Relaxed structures: Pb2HfZrO6

Biaxial strain was applied to Pb2HfZrO6 in the (110) plane. Positive strain is tensile. Indices refer to the conventional cell of the ordered crystal (P4mm). On the tetragonal axes of the simpler crystal in which Zr and Hf aren't told apart, (110) is of the type {100}. The atoms and the rest of the lattice relaxed, so that the only stress is the imposed one.

Pb2HfZrO6 (P4mm), unstable to distortion according to a learned potential, relaxed in r2SCAN (VASP):
{"group": "P4mm", "cell": {"a": 5.834, "c": 4.226}, "sites": [["Hf", "1a", 0, 0, 0.566], ["O", "1a", 0, 0, 0.0979], ["O", "1b", 0.5, 0.5, 0.0937], ["O", "4d", 0.2484, 0.2484, 0.6325], ["Pb", "2c", 0, 0.5, 0.9944], ["Zr", "1b", 0.5, 0.5, 0.5627]]}

Pb2HfZrO6 (P4mm), -1.6% biaxial strain in the (110) plane, relaxed in r2SCAN (VASP):
{"group": "Cmm2", "cell": {"a": 8.119, "b": 8.339, "c": 4.159}, "sites": [["Hf", "2a", 0, 0, 0.5687], ["O", "2a", 0, 0, 0.0939], ["O", "2b", 0, 0.5, 0.0898], ["O", "4d", 0.2486, 0, 0.6348], ["O", "4e", 0, 0.2483, 0.626], ["Pb", "4c", 0.25, 0.25, 0.0001], ["Zr", "2b", 0, 0.5, 0.5648]]}

Pb2HfZrO6 (P4mm), -1.6% biaxial strain in the (110) plane, relaxed in PBEsol (VASP):
{"group": "Cmm2", "cell": {"a": 8.087, "b": 8.304, "c": 4.142}, "sites": [["Hf", "2a", 0, 0, 0.5684], ["O", "2a", 0, 0, 0.0918], ["O", "2b", 0, 0.5, 0.0882], ["O", "4d", 0.2489, 0, 0.6362], ["O", "4e", 0, 0.2486, 0.6255], ["Pb", "4c", 0.25, 0.25, 0.0014], ["Zr", "2b", 0, 0.5, 0.5643]]}

Pb2HfZrO6 (P4mm), -0.8% biaxial strain in the (110) plane, relaxed in r2SCAN (VASP):
{"group": "Cmm2", "cell": {"a": 8.185, "b": 8.294, "c": 4.193}, "sites": [["Hf", "2a", 0, 0, 0.5675], ["O", "2a", 0, 0, 0.0958], ["O", "2b", 0, 0.5, 0.0916], ["O", "4d", 0.2485, 0, 0.6335], ["O", "4e", 0, 0.2484, 0.6292], ["Pb", "4c", 0.25, 0.25, 0.9974], ["Zr", "2b", 0, 0.5, 0.5639]]}

Pb2HfZrO6 (P4mm), -0.8% biaxial strain in the (110) plane, relaxed in PBEsol (VASP):
{"group": "Cmm2", "cell": {"a": 8.152, "b": 8.261, "c": 4.176}, "sites": [["Hf", "2a", 0, 0, 0.5675], ["O", "2a", 0, 0, 0.0936], ["O", "2b", 0, 0.5, 0.0901], ["O", "4d", 0.2488, 0, 0.6343], ["O", "4e", 0, 0.2486, 0.6291], ["Pb", "4c", 0.25, 0.25, 0.9986], ["Zr", "2b", 0, 0.5, 0.5637]]}

Pb2HfZrO6 (P4mm), +0.8% biaxial strain in the (110) plane, relaxed in r2SCAN (VASP):
{"group": "Cmm2", "cell": {"a": 8.208, "b": 8.317, "c": 4.26}, "sites": [["Hf", "2a", 0, 0, 0.4358], ["O", "2a", 0, 0, 0.8997], ["O", "2b", 0, 0.5, 0.904], ["O", "4d", 0.2485, 0, 0.3642], ["O", "4e", 0, 0.2483, 0.3684], ["Pb", "4c", 0.25, 0.25, 0.0087], ["Zr", "2b", 0, 0.5, 0.439]]}

Pb2HfZrO6 (P4mm), +0.8% biaxial strain in the (110) plane, relaxed in PBEsol (VASP):
{"group": "Cmm2", "cell": {"a": 8.175, "b": 8.284, "c": 4.243}, "sites": [["Hf", "2a", 0, 0, 0.4354], ["O", "2a", 0, 0, 0.9021], ["O", "2b", 0, 0.5, 0.9057], ["O", "4d", 0.2488, 0, 0.3636], ["O", "4e", 0, 0.2486, 0.3686], ["Pb", "4c", 0.25, 0.25, 0.0074], ["Zr", "2b", 0, 0.5, 0.4388]]}

Pb2HfZrO6 (P4mm), +1.6% biaxial strain in the (110) plane, relaxed in r2SCAN (VASP):
{"group": "Cmm2", "cell": {"a": 8.165, "b": 8.383, "c": 4.294}, "sites": [["Hf", "2a", 0, 0, 0.4377], ["O", "2a", 0, 0, 0.897], ["O", "2b", 0, 0.5, 0.9016], ["O", "4d", 0.2486, 0, 0.361], ["O", "4e", 0, 0.2482, 0.3691], ["Pb", "4c", 0.25, 0.25, 0.0119], ["Zr", "2b", 0, 0.5, 0.4408]]}

Pb2HfZrO6 (P4mm), +1.6% biaxial strain in the (110) plane, relaxed in PBEsol (VASP):
{"group": "Cmm2", "cell": {"a": 8.133, "b": 8.35, "c": 4.277}, "sites": [["Hf", "2a", 0, 0, 0.4372], ["O", "2a", 0, 0, 0.8996], ["O", "2b", 0, 0.5, 0.9033], ["O", "4d", 0.2488, 0, 0.3599], ["O", "4e", 0, 0.2485, 0.3696], ["Pb", "4c", 0.25, 0.25, 0.0106], ["Zr", "2b", 0, 0.5, 0.4406]]}

Pb2HfZrO6 (P4mm), +1.6% biaxial strain in the (110) plane, other dimensions held, relaxed in r2SCAN (VASP):
{"group": "Cmm2", "cell": {"a": 8.251, "b": 8.383, "c": 4.294}, "sites": [["Hf", "2a", 0, 0, 0.4361], ["O", "2a", 0, 0, 0.8958], ["O", "2b", 0, 0.5, 0.9002], ["O", "4d", 0.2485, 0, 0.3632], ["O", "4e", 0, 0.2482, 0.3675], ["Pb", "4c", 0.25, 0.25, 0.0142], ["Zr", "2b", 0, 0.5, 0.4392]]}

Pb2HfZrO6 (P4mm), +1.6% biaxial strain in the (110) plane, other dimensions held, relaxed in PBEsol (VASP):
{"group": "Cmm2", "cell": {"a": 8.218, "b": 8.35, "c": 4.277}, "sites": [["Hf", "2a", 0, 0, 0.4354], ["O", "2a", 0, 0, 0.8984], ["O", "2b", 0, 0.5, 0.9018], ["O", "4d", 0.2487, 0, 0.3626], ["O", "4e", 0, 0.2485, 0.3678], ["Pb", "4c", 0.25, 0.25, 0.0129], ["Zr", "2b", 0, 0.5, 0.4387]]}
